Relaxed structures: HfMoPb2S4

One point defect at a time was put into HfMoPb2S4: Mo vacancy; Hf vacancy. The perfect cell has 32 atoms. Its lattice was held, and the atoms relaxed.

HfMoPb2S4 (P-6m2), relaxed in PBEsol (VASP):
{"group": "P-6m2", "cell": {"a": 3.347, "c": 18.139}, "sites": [["Hf", "1f", "2/3", "1/3", 0.5], ["Mo", "1c", "1/3", "2/3", 0], ["Pb", "2g", 0, 0, 0.2603], ["S", "2g", 0, 0, 0.0814], ["S", "2g", 0, 0, 0.4114]]}

A neutral Mo vacancy in HfMoPb2S4 (P-6m2), 32-atom cell, relaxed in PBEsol (VASP):
{"group": "P-6m2", "cell": {"a": 6.693, "c": 18.139}, "sites": [["Hf", "1f", "2/3", "1/3", 0.5], ["Hf", "3k", 0.1649, 0.3299, 0.5], ["Mo", "3j", 0.5009, 0.0018, 0], ["Pb", "2h", "1/3", "2/3", 0.2515], ["Pb", "6n", 0.3373, 0.1687, 0.2309], ["S", "2h", "1/3", "2/3", 0.0816], ["S", "2h", "1/3", "2/3", 0.4118], ["S", "6n", 0.331, 0.1655, 0.0785], ["S", "6n", 0.3336, 0.1668, 0.411]]}

A neutral Hf vacancy in HfMoPb2S4 (P-6m2), 32-atom cell, relaxed in PBEsol (VASP):
{"group": "P-6m2", "cell": {"a": 6.693, "c": 18.139}, "sites": [["Hf", "3k", 0.0065, 0.5032, 0.5], ["Mo", "1c", "1/3", "2/3", 0], ["Mo", "3j", 0.3325, 0.1663, 0], ["Pb", "2i", "2/3", "1/3", 0.2613], ["Pb", "6n", 0.169, 0.338, 0.27], ["S", "2i", "2/3", "1/3", 0.0812], ["S", "2i", "2/3", "1/3", 0.4133], ["S", "6n", 0.1621, 0.3242, 0.4152], ["S", "6n", 0.1667, 0.3334, 0.0816]]}
